Relaxed structures: VZn2Ga

In VZn2Ga, every V atom was replaced by Ti, Mo or W. Each began in the structure of VZn2Ga, and the atoms and the lattice relaxed within its symmetry.

VZn2Ga (P4/mmm), relaxed in LDA (VASP):
{"group": "P4/mmm", "cell": {"a": 3.698, "c": 3.823}, "sites": [["Ga", "1c", 0.5, 0.5, 0], ["V", "1a", 0, 0, 0], ["Zn", "2e", 0, 0.5, 0.5]]}

VZn2Ga (P4/mmm), relaxed in vdW-DF2 (VASP):
{"group": "P4/mmm", "cell": {"a": 3.895, "c": 4.056}, "sites": [["Ga", "1c", 0.5, 0.5, 0], ["V", "1a", 0, 0, 0], ["Zn", "2e", 0, 0.5, 0.5]]}

VZn2Ga (P4/mmm), relaxed in HSE12s+SOC (our DFT code):
{"group": "P4/mmm", "cell": {"a": 3.771, "c": 3.926}, "sites": [["Ga", "1c", 0.5, 0.5, 0], ["V", "1a", 0, 0, 0], ["Zn", "2e", 0, 0.5, 0.5]]}

VZn2Ga (P4/mmm), relaxed in BLYP (SIESTA):
{"group": "P4/mmm", "cell": {"a": 3.833, "c": 3.985}, "sites": [["Ga", "1c", 0.5, 0.5, 0], ["V", "1a", 0, 0, 0], ["Zn", "2e", 0, 0.5, 0.5]]}

TiZn2Ga (P4/mmm), relaxed in PBEsol (our DFT code):
{"group": "P4/mmm", "cell": {"a": 3.817, "c": 3.951}, "sites": [["Ga", "1c", 0.5, 0.5, 0], ["Ti", "1a", 0, 0, 0], ["Zn", "2e", 0, 0.5, 0.5]]}

TiZn2Ga (P4/mmm), relaxed in LDA (VASP):
{"group": "P4/mmm", "cell": {"a": 3.777, "c": 3.908}, "sites": [["Ga", "1c", 0.5, 0.5, 0], ["Ti", "1a", 0, 0, 0], ["Zn", "2e", 0, 0.5, 0.5]]}

TiZn2Ga (P4/mmm), relaxed in vdW-DF2 (VASP):
{"group": "P4/mmm", "cell": {"a": 3.975, "c": 4.161}, "sites": [["Ga", "1c", 0.5, 0.5, 0], ["Ti", "1a", 0, 0, 0], ["Zn", "2e", 0, 0.5, 0.5]]}

TiZn2Ga (P4/mmm), relaxed in HSE06 (our DFT code):
{"group": "P4/mmm", "cell": {"a": 3.852, "c": 4.023}, "sites": [["Ga", "1c", 0.5, 0.5, 0], ["Ti", "1a", 0, 0, 0], ["Zn", "2e", 0, 0.5, 0.5]]}

TiZn2Ga (P4/mmm), relaxed in HSE12s+SOC (our DFT code):
{"group": "P4/mmm", "cell": {"a": 3.853, "c": 4.041}, "sites": [["Ga", "1c", 0.5, 0.5, 0], ["Ti", "1a", 0, 0, 0], ["Zn", "2e", 0, 0.5, 0.5]]}

MoZn2Ga (P4/mmm), relaxed in PBEsol (our DFT code):
{"group": "P4/mmm", "cell": {"a": 3.753, "c": 3.994}, "sites": [["Ga", "1c", 0.5, 0.5, 0], ["Mo", "1a", 0, 0, 0], ["Zn", "2e", 0, 0.5, 0.5]]}

MoZn2Ga (P4/mmm), relaxed in LDA (VASP):
{"group": "P4/mmm", "cell": {"a": 3.723, "c": 3.962}, "sites": [["Ga", "1c", 0.5, 0.5, 0], ["Mo", "1a", 0, 0, 0], ["Zn", "2e", 0, 0.5, 0.5]]}

MoZn2Ga (P4/mmm), relaxed in vdW-DF2 (VASP):
{"group": "P4/mmm", "cell": {"a": 3.899, "c": 4.223}, "sites": [["Ga", "1c", 0.5, 0.5, 0], ["Mo", "1a", 0, 0, 0], ["Zn", "2e", 0, 0.5, 0.5]]}

MoZn2Ga (P4/mmm), relaxed in HSE06 (our DFT code):
{"group": "P4/mmm", "cell": {"a": 3.783, "c": 4.033}, "sites": [["Ga", "1c", 0.5, 0.5, 0], ["Mo", "1a", 0, 0, 0], ["Zn", "2e", 0, 0.5, 0.5]]}

MoZn2Ga (P4/mmm), relaxed in HSE12s+SOC (our DFT code):
{"group": "P4/mmm", "cell": {"a": 3.801, "c": 4.002}, "sites": [["Ga", "1c", 0.5, 0.5, 0], ["Mo", "1a", 0, 0, 0], ["Zn", "2e", 0, 0.5, 0.5]]}

MoZn2Ga (P4/mmm), relaxed in BLYP (SIESTA):
{"group": "P4/mmm", "cell": {"a": 3.869, "c": 4.087}, "sites": [["Ga", "1c", 0.5, 0.5, 0], ["Mo", "1a", 0, 0, 0], ["Zn", "2e", 0, 0.5, 0.5]]}

WZn2Ga (P4/mmm), relaxed in PBEsol (our DFT code) (doubtful: two programs disagree under PBEsol):
{"group": "P4/mmm", "cell": {"a": 3.763, "c": 3.988}, "sites": [["Ga", "1c", 0.5, 0.5, 0], ["W", "1a", 0, 0, 0], ["Zn", "2e", 0, 0.5, 0.5]]}

WZn2Ga (P4/mmm), relaxed in LDA (VASP):
{"group": "P4/mmm", "cell": {"a": 3.733, "c": 3.96}, "sites": [["Ga", "1c", 0.5, 0.5, 0], ["W", "1a", 0, 0, 0], ["Zn", "2e", 0, 0.5, 0.5]]}

WZn2Ga (P4/mmm), relaxed in vdW-DF2 (VASP):
{"group": "P4/mmm", "cell": {"a": 3.892, "c": 4.246}, "sites": [["Ga", "1c", 0.5, 0.5, 0], ["W", "1a", 0, 0, 0], ["Zn", "2e", 0, 0.5, 0.5]]}

WZn2Ga (P4/mmm), relaxed in HSE06 (our DFT code):
{"group": "P4/mmm", "cell": {"a": 3.802, "c": 4.01}, "sites": [["Ga", "1c", 0.5, 0.5, 0], ["W", "1a", 0, 0, 0], ["Zn", "2e", 0, 0.5, 0.5]]}

WZn2Ga (P4/mmm), relaxed in HSE12s+SOC (our DFT code):
{"group": "P4/mmm", "cell": {"a": 3.817, "c": 3.994}, "sites": [["Ga", "1c", 0.5, 0.5, 0], ["W", "1a", 0, 0, 0], ["Zn", "2e", 0, 0.5, 0.5]]}

TiZn2Ga (P4/mmm), held on the lattice of VZn2Ga, relaxed in r2SCAN (our DFT code):
{"group": "P4/mmm", "cell": {"a": 3.755, "c": 3.884}, "sites": [["Ga", "1c", 0.5, 0.5, 0], ["Ti", "1a", 0, 0, 0], ["Zn", "2e", 0, 0.5, 0.5]]}

TiZn2Ga (P4/mmm), held on the lattice of VZn2Ga, relaxed in PBEsol (our DFT code):
{"group": "P4/mmm", "cell": {"a": 3.736, "c": 3.863}, "sites": [["Ga", "1c", 0.5, 0.5, 0], ["Ti", "1a", 0, 0, 0], ["Zn", "2e", 0, 0.5, 0.5]]}

TiZn2Ga (P4/mmm), held on the lattice of VZn2Ga, relaxed in LDA (VASP):
{"group": "P4/mmm", "cell": {"a": 3.698, "c": 3.823}, "sites": [["Ga", "1c", 0.5, 0.5, 0], ["Ti", "1a", 0, 0, 0], ["Zn", "2e", 0, 0.5, 0.5]]}

TiZn2Ga (P4/mmm), held on the lattice of VZn2Ga, relaxed in vdW-DF2 (VASP):
{"group": "P4/mmm", "cell": {"a": 3.895, "c": 4.056}, "sites": [["Ga", "1c", 0.5, 0.5, 0], ["Ti", "1a", 0, 0, 0], ["Zn", "2e", 0, 0.5, 0.5]]}

TiZn2Ga (P4/mmm), held on the lattice of VZn2Ga, relaxed in HSE06 (our DFT code):
{"group": "P4/mmm", "cell": {"a": 3.768, "c": 3.915}, "sites": [["Ga", "1c", 0.5, 0.5, 0], ["Ti", "1a", 0, 0, 0], ["Zn", "2e", 0, 0.5, 0.5]]}

TiZn2Ga (P4/mmm), held on the lattice of VZn2Ga, relaxed in HSE12s+SOC (our DFT code):
{"group": "P4/mmm", "cell": {"a": 3.771, "c": 3.926}, "sites": [["Ga", "1c", 0.5, 0.5, 0], ["Ti", "1a", 0, 0, 0], ["Zn", "2e", 0, 0.5, 0.5]]}
